Relaxed structures: Mg2Zn3O5

Biaxial strain was applied to Mg2Zn3O5 in the (001) plane. Positive strain is tensile. The atoms and the rest of the lattice relaxed, so that the only stress is the imposed one.

Mg2Zn3O5 (I-4m2), -1% biaxial strain in the (001) plane, relaxed in r2SCAN (VASP):
{"group": "I-4m2", "cell": {"a": 3.196, "c": 23.052}, "sites": [["Mg", "4e", 0, 0, 0.3], ["O", "2d", 0, 0.5, 0.75], ["O", "4f", 0, 0.5, 0.151], ["O", "4f", 0, 0.5, 0.5502], ["Zn", "2b", 0, 0, 0.5], ["Zn", "4e", 0, 0, 0.1005]]}

Mg2Zn3O5 (I-4m2), -1% biaxial strain in the (001) plane, relaxed in PBEsol (VASP):
{"group": "I-4m2", "cell": {"a": 3.205, "c": 22.992}, "sites": [["Mg", "4e", 0, 0, 0.3003], ["O", "2d", 0, 0.5, 0.75], ["O", "4f", 0, 0.5, 0.1504], ["O", "4f", 0, 0.5, 0.55], ["Zn", "2b", 0, 0, 0.5], ["Zn", "4e", 0, 0, 0.1001]]}

Mg2Zn3O5 (I-4m2), -2% biaxial strain in the (001) plane, relaxed in r2SCAN (VASP):
{"group": "I-4m2", "cell": {"a": 3.164, "c": 23.378}, "sites": [["Mg", "4e", 0, 0, 0.2999], ["O", "2d", 0, 0.5, 0.75], ["O", "4f", 0, 0.5, 0.1511], ["O", "4f", 0, 0.5, 0.5502], ["Zn", "2b", 0, 0, 0.5], ["Zn", "4e", 0, 0, 0.1005]]}

Mg2Zn3O5 (I-4m2), -2% biaxial strain in the (001) plane, relaxed in PBEsol (VASP):
{"group": "I-4m2", "cell": {"a": 3.172, "c": 23.323}, "sites": [["Mg", "4e", 0, 0, 0.3003], ["O", "2d", 0, 0.5, 0.75], ["O", "4f", 0, 0.5, 0.1505], ["O", "4f", 0, 0.5, 0.55], ["Zn", "2b", 0, 0, 0.5], ["Zn", "4e", 0, 0, 0.1001]]}

Mg2Zn3O5 (I-4m2), -3% biaxial strain in the (001) plane, relaxed in r2SCAN (VASP):
{"group": "I-4m2", "cell": {"a": 3.132, "c": 23.69}, "sites": [["Mg", "4e", 0, 0, 0.2999], ["O", "2d", 0, 0.5, 0.75], ["O", "4f", 0, 0.5, 0.1511], ["O", "4f", 0, 0.5, 0.5502], ["Zn", "2b", 0, 0, 0.5], ["Zn", "4e", 0, 0, 0.1005]]}

Mg2Zn3O5 (I-4m2), -3% biaxial strain in the (001) plane, relaxed in PBEsol (VASP):
{"group": "I-4m2", "cell": {"a": 3.14, "c": 23.641}, "sites": [["Mg", "4e", 0, 0, 0.3002], ["O", "2d", 0, 0.5, 0.75], ["O", "4f", 0, 0.5, 0.1506], ["O", "4f", 0, 0.5, 0.5501], ["Zn", "2b", 0, 0, 0.5], ["Zn", "4e", 0, 0, 0.1002]]}

Mg2Zn3O5 (I-4m2), -3% biaxial strain in the (001) plane, other dimensions held, relaxed in r2SCAN (VASP):
{"group": "I-4m2", "cell": {"a": 3.132, "c": 22.721}, "sites": [["Mg", "4e", 0, 0, 0.2002], ["O", "2c", 0, 0.5, 0.25], ["O", "4f", 0, 0.5, 0.0503], ["O", "4f", 0, 0.5, 0.6514], ["Zn", "2a", 0, 0, 0], ["Zn", "4e", 0, 0, 0.3993]]}

Mg2Zn3O5 (I-4m2), -3% biaxial strain in the (001) plane, other dimensions held, relaxed in PBEsol (VASP):
{"group": "I-4m2", "cell": {"a": 3.14, "c": 22.646}, "sites": [["Mg", "4e", 0, 0, 0.3001], ["O", "2d", 0, 0.5, 0.75], ["O", "4f", 0, 0.5, 0.1508], ["O", "4f", 0, 0.5, 0.5501], ["Zn", "2b", 0, 0, 0.5], ["Zn", "4e", 0, 0, 0.1004]]}
